Computed properties of Y2AlSnGe2 (C2/m)

The starting structure is that of YAlGe (Cmcm), with half of the Al replaced by Sn in one ordered arrangement.

Quantum ESPRESSO relaxed the cell in PBE, with SPMS 1.0 norm-conserving PBE pseudopotentials, cutoffs of 50 Ry for the orbitals and 200 Ry for the density, and Gaussian smearing of 0.1 eV. A copy was also relaxed with the machine-learned potential PET-MAD-S 1.6.

Computing times, on virtual CPUs of a shared server
Method | k-points | One run
PBE (Quantum ESPRESSO) | 10×10×6 | 3 min on 8 CPUs
PET-MAD-S 1.6 | n/a | under 1 s on 1 CPU
One run is the wall time to compute the 6-atom cell from scratch, at fixed geometry with those k-points, plus any analysis of its bands, orbitals and charges, which differs between methods.

The density of states is a broadened average over interpolated bands, and can be 20% or more from the value at the Fermi level itself.

The crystal is monoclinic (C2/m). Its primitive cell in fractional coordinates:
a, b, c = 5.644, 5.644, 6.017 Å; α, β, γ = 93.06°, 93.06°, 44.22°
Al 0 0 0.5
Ge 0.6156 0.6156 0.7322
Ge 0.3844 0.3844 0.2678
Y 0.6859 0.6859 0.2509
Y 0.3141 0.3141 0.7491
Sn 0 0 0

Formation energy (eV/atom): PBE gives −0.587, PET-MAD-S 1.6 gives −0.661
Volume per atom (Å³): PBE gives 22.25, PET-MAD-S 1.6 gives 21.92
Bulk modulus (GPa): PET-MAD-S 1.6 gives 73
Density of states at E_F (states/eV per atom): PBE gives 0.41

It has no band gap in PBE.

At 0 K, PET-MAD-S 1.6 finds no imaginary vibration in a supercell of 48 atoms.